Computed properties of Zr2CAs (R3m)

Zr2CAs was derived from Ti2CAs (R3m) by replacing Ti by Zr.

Method
Our DFT code relaxed the cell in r2SCAN, with our DFT code's soft PAW datasets, plane waves to 500 eV, Gaussian smearing of 0.1 eV. A copy was also relaxed with the hybrid HSE06 (our DFT code).

Computing times, on virtual CPUs of a shared AMD EPYC server
Method | k-points | One run
r2SCAN (our DFT code) | 13×13×13 | 98 s on 1 CPU
mBEEF (VASP) | 13×13×13 | not given
TPSS (VASP) | 13×13×13 | not given
HSE06 (our DFT code) | 11×11×11 | 44 s on 8 CPUs
One run is the wall time to compute the 4-atom cell from scratch, at fixed geometry with those k-points, plus any analysis of its bands, orbitals and charges, which differs between methods.

The formation energy's elemental references include diamond-cubic C. The plasma energy is the unscreened one, from the bands' slopes on the Fermi surface, which was sampled on a fine grid of its own, and not on the k-mesh. It is not the plasmon's energy, which is shifted by transitions between bands. Among metals that have been measured, Drude fits to optical data mostly come within 10% of such values for simple and noble metals. They are up to about 40% lower for transition metals and their compounds, and lower still for strongly correlated ones. The mean over directions is a root mean square, and can be far from the value in any one direction: here the values in the basal plane and along c differ by a factor of up to 1.5. The resistivity is only the part that phonons cause in a perfect, ordered crystal, by the Boltzmann equation with harmonic phonons and no thermal expansion. In tests, half of 74 compounds measured 1.1 to 2 times r2SCAN's value, or 1.2 to 2.1 times PBEsol's, in part from their defects. A quarter measured more, carbides often several times as much, and a few about a third less than was computed. With a mean free path under about 3 nm a real metal's resistivity begins to saturate. That is left out, and may be why PBEsol puts titanium's and vanadium's about 25% high. Vanadium's is 60% high in r2SCAN, which makes its coupling too strong. The mean over directions is the inverse of the mean conductivity, and is near a polycrystal's value. HSE06 tends to make a metal's bands too wide and its moments too large, so a GGA is often nearer to measurement.

Structure
The crystal is trigonal (R3m). Its primitive cell in POSCAR format:
Zr2CAs
1.0
-1.7388 3.0118 0
1.7388 3.0118 0
-1.7388 -1.0039 -6.3084
C Zr As
1 2 1
Direct
0.3975 0.2051 0.8076
0.9938 0.0125 0.0187
0.794 0.4119 0.6179
0.2277 0.5445 0.3168

Properties
Property | r2SCAN | HSE06
Formation energy (eV/atom) | −1.118 | −1.103
Volume per atom (Å³) | 16.52 | 16.30
Resistivity from phonons at 300 K (mean over directions), in μΩ cm | 58.9 | n/a
Drude plasma energy (mean over directions), in eV | 3.62 | n/a

It has no band gap in r2SCAN, and the states at the Fermi level are mainly Zr d and As p. It has none in HSE06 either.

Stability
At 0 K, r2SCAN finds no imaginary vibration in a supercell of 500 atoms.